Relaxed structures: AlP

In AlP, one Al atom in 27 was replaced by Zn, Sn or Hg. All runs used one cell of 54 atoms, in which the atoms and the lattice relaxed.

Zn substituting for Al in AlP (F-43m), 1 in 27, spin-polarized, relaxed in PBE (VASP):
{"group": "F-43m", "cell": {"a": 16.517}, "sites": [["Al", "16e", 0.1666, 0.1666, 0.3334], ["Al", "16e", 0.1667, 0.1667, 0.6667], ["Al", "24f", 0, 0, 0.3331], ["Al", "48h", 0.0007, 0.1661, 0.8339], ["P", "4c", 0.25, 0.25, 0.25], ["P", "16e", 0.0833, 0.0833, 0.5833], ["P", "16e", 0.0835, 0.0835, 0.9165], ["P", "24g", 0.0833, 0.25, 0.75], ["P", "48h", 0.0833, 0.0833, 0.2498], ["Zn", "4a", 0, 0, 0]]}

Sn substituting for Al in AlP (F-43m), 1 in 27, relaxed in PBE (VASP):
{"group": "F-43m", "cell": {"a": 16.555}, "sites": [["Al", "16e", 0.1664, 0.1664, 0.6664], ["Al", "16e", 0.1667, 0.1667, 0.3333], ["Al", "24f", 0, 0, 0.3337], ["Al", "48h", 0.0012, 0.1684, 0.1684], ["P", "4c", 0.25, 0.25, 0.25], ["P", "16e", 0.0833, 0.0833, 0.5833], ["P", "16e", 0.0885, 0.0885, 0.9115], ["P", "24g", 0.0839, 0.25, 0.75], ["P", "48h", 0.0833, 0.0833, 0.2503], ["Sn", "4a", 0, 0, 0]]}

Hg substituting for Al in AlP (F-43m), 1 in 27, spin-polarized, relaxed in PBE (VASP):
{"group": "F-43m", "cell": {"a": 16.561}, "sites": [["Al", "16e", 0.1666, 0.1666, 0.6666], ["Al", "16e", 0.1666, 0.1666, 0.3334], ["Al", "24f", 0, 0, 0.3333], ["Al", "48h", 0, 0.1673, 0.1673], ["Hg", "4a", 0, 0, 0], ["P", "4c", 0.25, 0.25, 0.25], ["P", "16e", 0.0833, 0.0833, 0.5833], ["P", "16e", 0.0884, 0.0884, 0.9116], ["P", "24g", 0.0835, 0.25, 0.75], ["P", "48h", 0.0833, 0.0833, 0.25]]}
